Trigonal Cd4Pb3S6Se from first principles

Cd4Pb3S6Se was derived from Cd4Hg3S6Se (R3m; itself made from CdS by substitution) by replacing Hg by Pb.

r2SCAN: meta-GGA DFT (VASP), gave the structure
HSE06: hybrid DFT (VASP), at the r2SCAN geometry
PBEsol: plane-wave DFT (VASP), relaxed for itself

Computing times, on virtual CPUs of a shared AMD EPYC server
Method | k-points | One run
r2SCAN (VASP) | 7×7×7 | 4.6 min on 16 CPUs
PBEsol (VASP) | 7×7×7 | 3.3 min on 8 CPUs
HSE06 (VASP) | 4×4×4 | 74 min on 16 CPUs
One run is the wall time to compute the 14-atom cell from scratch, at fixed geometry with those k-points, plus any analysis of its bands, orbitals and charges, which differs between methods. Semilocal runs correct the energies, forces and stresses of HSE06 (VASP) for a coarse k-mesh, and a single run's time leaves them out.

A machine-learned potential finds that this structure, once disturbed, distorts and gains at least 58 meV per atom. Spin-orbit coupling is left out of the properties listed below, though the crystal holds Pb. The formation energy's elemental references include the S8 molecule. The HSE06 k-mesh is coarse, which can put its gap about 0.05 eV off.

data_Cd4Pb3S6Se
_symmetry_space_group_name_H-M 'R3m'
_symmetry_Int_Tables_number 160
_cell_length_a 4.207
_cell_length_b 4.207
_cell_length_c 81.063
_cell_angle_alpha 90
_cell_angle_beta 90
_cell_angle_gamma 120
loop_
_atom_site_label
_atom_site_fract_x
_atom_site_fract_y
_atom_site_fract_z
S1 0 0 0.9598
S2 0 0 0.2519
S3 0 0 0.544
S4 0 0 0.8225
S5 0 0 0.1142
S6 0 0 0.6683
Se1 0 0 0.3921
Cd1 0 0 0.992
Cd2 0 0 0.2842
Cd3 0 0 0.5763
Cd4 0 0 0.1464
Pb1 0 0 0.8608
Pb2 0 0 0.431
Pb3 0 0 0.7064

Cd has 4 S at 2.53 to 2.62 Å.

Property | r2SCAN | HSE06 | PBEsol
Band gap (eV) | 0.97 | 1.32 | 0.69
Formation energy (eV/atom) | −0.626 | n/a | −0.461
Volume per atom (Å³) | 29.59 | n/a | 28.76
Harmonic-mean electron mass (m_e) | 0.744 | n/a | 0.696
Harmonic-mean hole mass (m_e) | 1.44 | n/a | 1.28

In r2SCAN the gap is indirect; the valence edge is mainly Se p and S p.

At 0 K, the machine-learned potential PET-MAD-S 1.6 finds a vibration that is very soft or unstable.